Relaxed structures: CoPt2Ni2

In CoPt2Ni2, one Pt atom in 10 (next to 4 Co, 4 Ni and 4 Pt) was replaced by Ag, Au or Pb. All runs used one cell of 25 atoms, in which the atoms and the lattice relaxed.

CoPt2Ni2 (I4mm), spin-polarized, relaxed in r2SCAN:
{"group": "I4mm", "cell": {"a": 2.681, "c": 17.656}, "sites": [["Co", "2a", 0, 0, 0.1931], ["Ni", "2a", 0, 0, 0.4006], ["Ni", "2a", 0, 0, 0.6067], ["Pt", "2a", 0, 0, 0.0025], ["Pt", "2a", 0, 0, 0.797]]}

Ag substituting for Pt (next to 4 Co, 4 Ni and 4 Pt) in CoPt2Ni2 (I4mm), 1 in 10, spin-polarized, relaxed in r2SCAN:
{"group": "I4", "cell": {"a": 6.019, "c": 17.637}, "sites": [["Ag", "2a", 0, 0, 0.796], ["Co", "2a", 0, 0, 0.1935], ["Co", "8c", 0.1006, 0.3102, 0.6916], ["Ni", "2a", 0, 0, 0.4012], ["Ni", "2a", 0, 0, 0.6097], ["Ni", "8c", 0.1017, 0.3025, 0.9013], ["Ni", "8c", 0.1037, 0.2962, 0.1063], ["Pt", "2a", 0, 0, 0.9995], ["Pt", "8c", 0.0957, 0.3002, 0.297], ["Pt", "8c", 0.1007, 0.2994, 0.5039]]}

Ag substituting for Pt (next to 4 Co, 4 Ni and 4 Pt) in CoPt2Ni2 (I4mm), 1 in 10, spin-polarized, relaxed in PBEsol:
{"group": "I4", "cell": {"a": 5.935, "c": 17.697}, "sites": [["Ag", "2a", 0, 0, 0.7967], ["Co", "2a", 0, 0, 0.1939], ["Co", "8c", 0.1016, 0.3097, 0.6928], ["Ni", "2a", 0, 0, 0.4008], ["Ni", "2a", 0, 0, 0.6086], ["Ni", "8c", 0.1015, 0.3037, 0.9009], ["Ni", "8c", 0.1028, 0.2974, 0.1059], ["Pt", "2a", 0, 0, 0.0008], ["Pt", "8c", 0.0975, 0.3004, 0.2969], ["Pt", "8c", 0.1001, 0.2997, 0.5034]]}

Au substituting for Pt (next to 4 Co, 4 Ni and 4 Pt) in CoPt2Ni2 (I4mm), 1 in 10, spin-polarized, relaxed in r2SCAN:
{"group": "I4", "cell": {"a": 6.018, "c": 17.663}, "sites": [["Au", "2a", 0, 0, 0.7962], ["Co", "2a", 0, 0, 0.193], ["Co", "8c", 0.1, 0.3076, 0.6917], ["Ni", "2a", 0, 0, 0.4011], ["Ni", "2a", 0, 0, 0.6083], ["Ni", "8c", 0.1015, 0.3022, 0.9014], ["Ni", "8c", 0.1026, 0.2974, 0.1064], ["Pt", "2a", 0, 0, 0.0005], ["Pt", "8c", 0.0959, 0.2995, 0.297], ["Pt", "8c", 0.1007, 0.2995, 0.5037]]}

Au substituting for Pt (next to 4 Co, 4 Ni and 4 Pt) in CoPt2Ni2 (I4mm), 1 in 10, spin-polarized, relaxed in PBEsol:
{"group": "I4", "cell": {"a": 5.939, "c": 17.705}, "sites": [["Au", "2a", 0, 0, 0.7969], ["Co", "2a", 0, 0, 0.1937], ["Co", "8c", 0.1013, 0.3076, 0.6929], ["Ni", "2a", 0, 0, 0.4008], ["Ni", "2a", 0, 0, 0.6077], ["Ni", "8c", 0.1013, 0.3033, 0.9011], ["Ni", "8c", 0.102, 0.2982, 0.1059], ["Pt", "2a", 0, 0, 0.0016], ["Pt", "8c", 0.0972, 0.2995, 0.2968], ["Pt", "8c", 0.1, 0.2998, 0.5032]]}

Pb substituting for Pt (next to 4 Co, 4 Ni and 4 Pt) in CoPt2Ni2 (I4mm), 1 in 10, spin-polarized, relaxed in r2SCAN:
{"group": "I4", "cell": {"a": 6.047, "c": 17.8}, "sites": [["Co", "2a", 0, 0, 0.1938], ["Co", "8c", 0.105, 0.3228, 0.6882], ["Ni", "2a", 0, 0, 0.4026], ["Ni", "2a", 0, 0, 0.6114], ["Ni", "8c", 0.1035, 0.3061, 0.9038], ["Ni", "8c", 0.1072, 0.2937, 0.1046], ["Pb", "2a", 0, 0, 0.795], ["Pt", "2a", 0, 0, 0.9994], ["Pt", "8c", 0.0926, 0.2994, 0.2979], ["Pt", "8c", 0.1007, 0.2989, 0.505]]}

Pb substituting for Pt (next to 4 Co, 4 Ni and 4 Pt) in CoPt2Ni2 (I4mm), 1 in 10, spin-polarized, relaxed in PBEsol:
{"group": "I4", "cell": {"a": 5.977, "c": 17.746}, "sites": [["Co", "2a", 0, 0, 0.1931], ["Co", "8c", 0.1037, 0.3165, 0.6902], ["Ni", "2a", 0, 0, 0.4018], ["Ni", "2a", 0, 0, 0.609], ["Ni", "8c", 0.1035, 0.3083, 0.9029], ["Ni", "8c", 0.1047, 0.2955, 0.1051], ["Pb", "2a", 0, 0, 0.7983], ["Pt", "2a", 0, 0, 0.0006], ["Pt", "8c", 0.0927, 0.2996, 0.2967], ["Pt", "8c", 0.1003, 0.2994, 0.5045]]}
